Relaxed structures: V2In

In V2In, a fraction x of the V atoms was replaced by Ti. Every composition used one cell of 6 atoms with 4 of these sites, and the atoms and the lattice relaxed.

V2In (I4/mmm), relaxed in PBEsol:
{"group": "I4/mmm", "cell": {"a": 3.165, "c": 9.307}, "sites": [["In", "2a", 0, 0, 0], ["V", "4e", 0, 0, 0.3074]]}

V2In (I4/mmm), relaxed in HSE06:
{"group": "I4/mmm", "cell": {"a": 3.161, "c": 9.447}, "sites": [["In", "2a", 0, 0, 0], ["V", "4e", 0, 0, 0.3059]]}

V2In (I4/mmm), relaxed in HISS:
{"group": "I4/mmm", "cell": {"a": 3.144, "c": 9.427}, "sites": [["In", "2a", 0, 0, 0], ["V", "4e", 0, 0, 0.3066]]}

TiV3In2 (Amm2), relaxed in PBEsol:
{"group": "Amm2", "cell": {"a": 4.547, "b": 4.545, "c": 9.339}, "sites": [["In", "2a", 0, 0, 0.9979], ["In", "2b", 0.5, 0, 0.4986], ["Ti", "2b", 0.5, 0, 0.1863], ["V", "2a", 0, 0, 0.3133], ["V", "2a", 0, 0, 0.692], ["V", "2b", 0.5, 0, 0.8119]]}

TiV3In2 (Amm2), relaxed in HSE06:
{"group": "Amm2", "cell": {"a": 4.557, "b": 4.548, "c": 9.446}, "sites": [["In", "2a", 0, 0, 0.0035], ["In", "2b", 0.5, 0, 0.5012], ["Ti", "2b", 0.5, 0, 0.8092], ["V", "2a", 0, 0, 0.3087], ["V", "2a", 0, 0, 0.6873], ["V", "2b", 0.5, 0, 0.19]]}

TiVIn (I4mm), spin-polarized, relaxed in r2SCAN:
{"group": "I4mm", "cell": {"a": 3.286, "c": 9.763}, "sites": [["In", "2a", 0, 0, 0.0036], ["Ti", "2a", 0, 0, 0.3172], ["V", "2a", 0, 0, 0.6792]]}

TiVIn (I4mm), spin-polarized, relaxed in PBEsol:
{"group": "I4mm", "cell": {"a": 3.264, "c": 9.405}, "sites": [["In", "2a", 0, 0, 0.0036], ["Ti", "2a", 0, 0, 0.3163], ["V", "2a", 0, 0, 0.6801]]}

TiVIn (I4mm), spin-polarized, relaxed in HSE06:
{"group": "I4mm", "cell": {"a": 3.276, "c": 9.912}, "sites": [["In", "2a", 0, 0, 0.0042], ["Ti", "2a", 0, 0, 0.3172], ["V", "2a", 0, 0, 0.6786]]}

Ti3VIn2 (Amm2), spin-polarized, relaxed in PBEsol:
{"group": "Amm2", "cell": {"a": 4.67, "b": 4.674, "c": 9.483}, "sites": [["In", "2a", 0, 0, 0.0022], ["In", "2b", 0.5, 0, 0.5013], ["Ti", "2a", 0, 0, 0.3209], ["Ti", "2a", 0, 0, 0.6725], ["Ti", "2b", 0.5, 0, 0.8224], ["V", "2b", 0.5, 0, 0.1807]]}

Ti2In (I4/mmm), relaxed in r2SCAN:
{"group": "I4/mmm", "cell": {"a": 3.326, "c": 9.96}, "sites": [["In", "2a", 0, 0, 0], ["Ti", "4e", 0, 0, 0.3263]]}

Ti2In (started in I4/mmm), relaxed in HSE06:
{"group": "Fmmm", "cell": {"a": 4.665, "b": 4.666, "c": 10.039}, "sites": [["In", "4a", 0, 0, 0], ["Ti", "8i", 0, 0, 0.3259]]}

Ti2In (I4/mmm), relaxed in HISS:
{"group": "I4/mmm", "cell": {"a": 3.277, "c": 10.053}, "sites": [["In", "2a", 0, 0, 0], ["Ti", "4e", 0, 0, 0.3264]]}
